Relaxed structures: RbAuSe

One point defect at a time was put into strained RbAuSe: Au-on-Se antisite; Rb vacancy. The perfect cell has 24 atoms. Its lattice was held, and the atoms relaxed.

RbAuSe (Cmcm), under +1.6% of biaxial strain in the (100) plane, relaxed in PBEsol (VASP):
{"group": "Cmcm", "cell": {"a": 6.756, "b": 8.492, "c": 6.901}, "sites": [["Au", "4a", 0, 0, 0], ["Rb", "4c", 0, 0.3625, 0.25], ["Se", "4c", 0, 0.2007, 0.75]]}

A neutral Au-on-Se antisite in RbAuSe (Cmcm), under +1.6% of biaxial strain in the (100) plane, 24-atom cell, spin-polarized, relaxed in PBEsol (VASP):
{"group": "Fmm2", "cell": {"a": 13.512, "b": 13.801, "c": 16.984}, "sites": [["Au", "4a", 0, 0, 0.5046], ["Au", "8c", 0, 0.0964, 0.3673], ["Au", "8c", 0, 0.1313, 0.8807], ["Au", "16e", 0.2481, 0.1245, 0.6207], ["Rb", "4a", 0, 0, 0.1802], ["Rb", "4a", 0, 0, 0.7105], ["Rb", "8b", 0.25, 0.25, 0.3024], ["Rb", "8c", 0, 0.2425, 0.5565], ["Rb", "8d", 0.2457, 0, 0.4406], ["Se", "4a", 0, 0, 0.975], ["Se", "8b", 0.25, 0.25, 0.0206], ["Se", "8c", 0, 0.2403, 0.284], ["Se", "8d", 0.2482, 0, 0.2215]]}

A neutral Rb vacancy in RbAuSe (Cmcm), under +1.6% of biaxial strain in the (100) plane, 24-atom cell, spin-polarized, relaxed in PBEsol (VASP):
{"group": "Fmm2", "cell": {"a": 13.512, "b": 13.801, "c": 16.984}, "sites": [["Au", "8c", 0, 0.1244, 0.8785], ["Au", "8c", 0, 0.1253, 0.3732], ["Au", "16e", 0.2465, 0.1247, 0.1226], ["Rb", "4a", 0, 0, 0.1902], ["Rb", "8b", 0.25, 0.25, 0.3036], ["Rb", "8c", 0, 0.2209, 0.5697], ["Rb", "8d", 0.2481, 0, 0.9409], ["Se", "4a", 0, 0, 0.4719], ["Se", "4a", 0, 0, 0.9781], ["Se", "8b", 0.25, 0.25, 0.0234], ["Se", "8c", 0, 0.2468, 0.7772], ["Se", "8d", 0.2485, 0, 0.7214]]}
